Zr6O3N (R3)

Zr6O3N was derived from Zr3O2 (R-3c) by replacing 25% of the O by N in an ordered pattern.

VASP relaxed the cell in r2SCAN, with PBE PAW potentials (N, O, Zr_sv), a 520 eV cutoff, Gaussian smearing of 0.1 eV. That geometry also served for the hybrid HSE06 (VASP). A copy was also relaxed with PBEsol (VASP) and the machine-learned potential MACE-MPA-0.

Computing times, on virtual CPUs of a shared Intel Xeon server
Method | k-points | One run
r2SCAN (VASP) | 7×7×7 | not given
r2SCAN (GPAW) | 7×7×7 | 13 min on 8 CPUs
PBEsol (VASP) | 7×7×7 | not given
MS1 (VASP) | 7×7×7 | not given
HSE06 (VASP) | 6×6×6 | not given
MACE-MPA-0 | n/a | under 1 s on 1 CPU
One run is the wall time to compute the 10-atom cell from scratch, at fixed geometry with those k-points, plus any analysis of its bands, orbitals and charges, which differs between methods. HSE06 (VASP) takes its exact exchange from every second k-point along each axis.

HSE06 tends to make a metal's bands too wide and its moments too large, so a GGA is often nearer to measurement. The density of states is a broadened average over interpolated bands, and can be 20% or more from the value at the Fermi level itself.

data_Zr6O3N
_symmetry_space_group_name_H-M 'R3'
_symmetry_Int_Tables_number 146
_cell_length_a 5.631
_cell_length_b 5.631
_cell_length_c 15.743
_cell_angle_alpha 90
_cell_angle_beta 90
_cell_angle_gamma 120
loop_
_atom_site_label
_atom_site_fract_x
_atom_site_fract_y
_atom_site_fract_z
N1 0 0 0.3373
O1 0 0 0.6634
O2 0 0 0.1612
O3 0 0 0.8372
Zr1 0.3268 0.0001 0.2506
Zr2 0.0018 0.6636 0.083

Method | Formation energy (eV/atom) | Volume per atom (Å³) | Bulk modulus (GPa) | Density of states within 0.4 eV of E_F (states/eV per atom)
r2SCAN | −2.167 | 14.41 | n/a | 0.38
HSE06 | n/a | n/a | n/a | 0.30
PBEsol | −2.107 | 14.05 | n/a | 0.41
MACE-MPA-0 | −1.975 | 14.82 | 194 | n/a

It has no band gap in r2SCAN, and the states at the Fermi level are mainly Zr d. It has none in HSE06 either.

At 0 K, MACE-MPA-0 finds no imaginary vibration in a supercell of 80 atoms. Its r2SCAN energy of mixing from Zr3O2 and Zr3N2 in the R-3c structure is −12 meV/atom.